Monoclinic W2MoSi4Ge2 from first principles

This crystal was derived from W2MoSi6 (C222; itself made from WSi2 by substitution) by replacing 33.3% of the Si by Ge in an ordered pattern.

Quantum ESPRESSO relaxed the cell in PBEsol, with PseudoDojo 0.4.1 norm-conserving PBEsol pseudopotentials, cutoffs of 80 Ry for the orbitals and 320 Ry for the density, and Gaussian smearing of 0.02 eV. That geometry also served for the hybrid PBE0 (our DFT code). A copy was also relaxed with the machine-learned potential PET-MAD-S 1.6+D3(BJ).

Computing times, on virtual CPUs of a shared Intel Xeon (Granite Rapids) server
Method | k-points | One run
PBEsol (Quantum ESPRESSO) | 6×6×4 | not given
r2SCAN+D3(BJ)-ATM (our DFT code) | 6×6×4 | 47 s on 1 CPU
PBE0 (our DFT code) | 4×4×2 | 4.4 min on 1 CPU
PET-MAD-S 1.6+D3(BJ) | n/a | under 1 s on 1 CPU
One run is the wall time to compute the 9-atom cell from scratch, at fixed geometry with those k-points, plus any analysis of its bands, orbitals and charges, which differs between methods.

Spin-orbit coupling is left out of the properties listed below, though the crystal holds W.

Property | Method and value
Band gap (eV) | PBEsol gives 0.00, PBE0 gives 0.88
Formation energy (eV/atom) | PBEsol gives −0.281, PET-MAD-S 1.6+D3(BJ) gives −0.205
Volume per atom (Å³) | PBEsol gives 13.82, PET-MAD-S 1.6+D3(BJ) gives 13.58
Bulk modulus (GPa) | PET-MAD-S 1.6+D3(BJ) gives 193

It has no band gap in PBEsol.

At 0 K, PET-MAD-S 1.6+D3(BJ) finds no imaginary vibration in a supercell of 72 atoms. Its PBEsol energy of mixing from W2MoSi6 and W2MoGe6 in the C222 structure is +28 meV/atom.

The crystal is monoclinic, C2 (No. 5), with a = 4.637 Å, b = 8.064 Å, c = 6.651 Å, β = 90.2°. Its sites are Si 4c (0.248, 0.085, 0.672), 2a (0, 0.163, 0), 2a (0, 0.834, 0); Ge 4c (0.253, 0.418, 0.666); Mo 2a (0, 0.501, 0); W 4c (0.250, 0.248, 0.331).